Relaxed structures: Li3PO4

In Li3PO4, one P atom in 4 was replaced by Si, As or Sn. All runs used one cell of 32 atoms, in which the atoms and the lattice relaxed.

Sn substituting for P in Li3PO4 (Pmn21), 1 in 4, spin-polarized, relaxed in PBE (VASP):
32
Lattice="0 5.4001 -4.9355 0 -5.4269 -4.9647 -6.259 -0.0134 -4.9501" pbc="T T T"
Li -6.208 -0.878 -12.294
Li -4.728 -1.816 -9.962
Li -3.129 0.775 -9.975
P -6.247 0.903 -9.871
Li -4.784 3.579 -9.753
O -5.026 -3.734 -9.355
O -4.943 1.611 -9.367
O -1.316 1.611 -9.367
O -3.129 -1.044 -9.32
O -6.241 -0.569 -9.346
O -0.018 -0.569 -9.346
P -3.129 4.474 -7.5
Li -4.761 -3.709 -7.377
Li -1.498 -3.709 -7.377
Sn -3.129 -0.946 -7.353
Li -4.698 1.834 -7.344
Li -1.561 1.834 -7.344
O -3.129 -4.861 -7.06
O -4.419 3.754 -6.99
O -1.84 3.754 -6.99
O -4.765 -1.893 -6.776
O -1.494 -1.893 -6.776
O -3.129 0.924 -6.751
O -6.236 0.909 -6.476
O -0.023 0.909 -6.476
Li -1.531 3.611 -4.997
P -0.012 -4.497 -4.935
Li -1.475 -1.822 -4.818
Li -3.129 0.946 -4.82
O -1.233 1.693 -4.39
O -3.129 -0.972 -4.13
Li -0.051 -0.852 -2.394
